Relaxed structures: ZrN

Hydrostatic pressure was applied to ZrN. The atoms and the lattice relaxed at each pressure.

ZrN (Fm-3m), at 2.5 GPa, relaxed in optB88-vdW (VASP):
{"group": "Fm-3m", "cell": {"a": 4.582}, "sites": [["N", "4a", 0, 0, 0], ["Zr", "4b", 0, 0, 0.5]]}

ZrN (Fm-3m), at 2.5 GPa, relaxed in r2SCAN (our DFT code):
{"group": "Fm-3m", "cell": {"a": 4.572}, "sites": [["N", "4a", 0, 0, 0], ["Zr", "4b", 0, 0, 0.5]]}

ZrN (Fm-3m), at 2.5 GPa, relaxed in RPBE (SIESTA):
{"group": "Fm-3m", "cell": {"a": 4.61}, "sites": [["N", "4a", 0, 0, 0], ["Zr", "4b", 0, 0, 0.5]]}

ZrN (Fm-3m), at 5 GPa, relaxed in optB88-vdW (VASP):
{"group": "Fm-3m", "cell": {"a": 4.568}, "sites": [["N", "4a", 0, 0, 0], ["Zr", "4b", 0, 0, 0.5]]}

ZrN (Fm-3m), at 5 GPa, relaxed in r2SCAN (our DFT code):
{"group": "Fm-3m", "cell": {"a": 4.558}, "sites": [["N", "4a", 0, 0, 0], ["Zr", "4b", 0, 0, 0.5]]}

ZrN (Fm-3m), at 5 GPa, relaxed in RPBE (SIESTA):
{"group": "Fm-3m", "cell": {"a": 4.596}, "sites": [["N", "4a", 0, 0, 0], ["Zr", "4b", 0, 0, 0.5]]}

ZrN (Fm-3m), at 7.5 GPa, relaxed in optB88-vdW (VASP):
{"group": "Fm-3m", "cell": {"a": 4.554}, "sites": [["N", "4a", 0, 0, 0], ["Zr", "4b", 0, 0, 0.5]]}

ZrN (Fm-3m), at 7.5 GPa, relaxed in RPBE (SIESTA):
{"group": "Fm-3m", "cell": {"a": 4.583}, "sites": [["N", "4a", 0, 0, 0], ["Zr", "4b", 0, 0, 0.5]]}

ZrN (Fm-3m), at 10 GPa, relaxed in optB88-vdW (VASP):
{"group": "Fm-3m", "cell": {"a": 4.541}, "sites": [["N", "4a", 0, 0, 0], ["Zr", "4b", 0, 0, 0.5]]}

ZrN (Fm-3m), at 10 GPa, relaxed in r2SCAN (our DFT code):
{"group": "Fm-3m", "cell": {"a": 4.533}, "sites": [["N", "4a", 0, 0, 0], ["Zr", "4b", 0, 0, 0.5]]}

ZrN (Fm-3m), at 10 GPa, relaxed in RPBE (SIESTA):
{"group": "Fm-3m", "cell": {"a": 4.568}, "sites": [["N", "4a", 0, 0, 0], ["Zr", "4b", 0, 0, 0.5]]}
